Relaxed structures: Cs2Au2I3Cl3

In Cs2Au2I3Cl3, every Cs atom was replaced by K or Rb. Each began in the structure of Cs2Au2I3Cl3, and the atoms and the lattice relaxed within its symmetry.

Rb2Au2I3Cl3 (Fmm2), held on the lattice of Cs2Au2I3Cl3, relaxed in PBE (GPAW):
{"group": "Fmm2", "cell": {"a": 11.664, "b": 11.692, "c": 11.528}, "sites": [["Au", "4a", 0, 0, 0.0046], ["Au", "4a", 0, 0, 0.4793], ["Cl", "4a", 0, 0, 0.2116], ["Cl", "8c", 0, 0.2001, 0.4738], ["I", "4a", 0, 0, 0.7729], ["I", "8d", 0.2338, 0, 0.0077], ["Rb", "8b", 0.25, 0.25, 0.2843]]}
